Relaxed structures: HfZrVRe3

Biaxial strain was applied to HfZrVRe3 in the (0001) plane. Positive strain is tensile. The atoms and the rest of the lattice relaxed, so that the only stress is the imposed one.

HfZrVRe3 (P63mc), -1.5% biaxial strain in the (0001) plane, relaxed in PBE (VASP):
{"group": "P6_3mc", "cell": {"a": 5.217, "c": 8.597}, "sites": [["Hf", "2b", "1/3", "2/3", 0.4375], ["Re", "6c", 0.1691, 0.3381, 0.75], ["V", "2a", 0, 0, 0.0001], ["Zr", "2b", "1/3", "2/3", 0.0625]]}

HfZrVRe3 (P63mc), +1.5% biaxial strain in the (0001) plane, relaxed in PBE (VASP):
{"group": "P6_3mc", "cell": {"a": 5.376, "c": 8.342}, "sites": [["Hf", "2b", "1/3", "2/3", 0.4386], ["Re", "6c", 0.1695, 0.339, 0.7498], ["V", "2a", 0, 0, 0.5], ["Zr", "2b", "1/3", "2/3", 0.0619]]}

HfZrVRe3 (P63mc), +3% biaxial strain in the (0001) plane, relaxed in PBE (VASP):
{"group": "P6_3mc", "cell": {"a": 5.456, "c": 8.222}, "sites": [["Hf", "2b", "1/3", "2/3", 0.4394], ["Re", "6c", 0.1696, 0.3391, 0.7498], ["V", "2a", 0, 0, 0.5], ["Zr", "2b", "1/3", "2/3", 0.0613]]}

HfZrVRe3 (P63mc), +3% biaxial strain in the (0001) plane, other dimensions held, relaxed in PBE (VASP):
{"group": "P6_3mc", "cell": {"a": 5.456, "c": 8.471}, "sites": [["Hf", "2b", "1/3", "2/3", 0.439], ["Re", "6c", 0.1696, 0.3392, 0.7498], ["V", "2a", 0, 0, 0.4998], ["Zr", "2b", "1/3", "2/3", 0.0619]]}
